Relaxed structures: InGaO3

One point defect at a time was put into InGaO3: Ga vacancy; Ga-on-In antisite. The perfect cell has 30 atoms. Its lattice was held, and the atoms relaxed.

A neutral Ga-on-In antisite in InGaO3 (P63/mmc), 30-atom cell, relaxed in PBEsol (VASP):
{"group": "P-31m", "cell": {"a": 5.765, "c": 12.063}, "sites": [["Ga", "1b", 0, 0, 0.5], ["Ga", "6k", 0, 0.3306, 0.2529], ["In", "1a", 0, 0, 0], ["In", "2c", "1/3", "2/3", 0], ["In", "2d", "1/3", "2/3", 0.5], ["O", "2e", 0, 0, 0.2445], ["O", "4h", "1/3", "2/3", 0.2572], ["O", "6k", 0, 0.3117, 0.4166], ["O", "6k", 0, 0.3359, 0.0887]]}
